Computed properties of YIn2Cu3O6 (C2/m)

YIn2Cu3O6 was derived from YCuO2 (R-3m) by replacing 66.7% of the Y by In in an ordered pattern.

How was it computed?
We optimised the atoms and lattice with plane-wave PBEsol in VASP, keeping the symmetry. For comparison we relaxed it with the machine-learned potential SevenNet-0+D3(BJ).

Computing times, on virtual CPUs of a shared server
Method | k-points | One run
PBEsol (VASP) | 4×5×5 | 4.2 min on 4 CPUs
SevenNet-0+D3(BJ) | n/a | under 1 s on 1 CPU
One run is the wall time to compute the 12-atom cell from scratch, at fixed geometry with those k-points, plus any analysis of its bands, orbitals and charges, which differs between methods.

Where are the atoms?
{"space_group": "C2/m (No. 12)", "abc_angstrom": [5.852, 10.132, 6.064], "angles": [90, 108.81, 90], "sites": [["O", "4i", 0.0959, 0, 0.3165], ["O", "8j", 0.1099, 0.3284, 0.3164], ["Cu", "2a", 0, 0, 0], ["Cu", "4g", 0, 0.3255, 0], ["Y", "2d", 0, 0.5, 0.5], ["In", "4h", 0, 0.1666, 0.5]]}

Y has 6 O at 2.27 Å; In has 6 O at 2.19 Å.

What does the calculation predict?
Property | PBEsol | SevenNet-0+D3(BJ)
Band gap (eV) | 1.08 | n/a
Formation energy (eV/atom) | −1.586 | −1.564
Volume per atom (Å³) | 14.18 | 14.39
Bulk modulus (GPa) | n/a | 127
Harmonic-mean electron mass (m_e) | 0.620 | n/a

In PBEsol the gap is direct in this ordered cell; the valence edge is mainly Cu d; the conduction edge is mainly Cu d and In s.

What is known of its stability?
At 0 K, SevenNet-0+D3(BJ) finds no imaginary vibration at the zone centre. Its PBEsol energy of mixing from YCuO2 and InCuO2 in the R-3m structure is +23 meV/atom.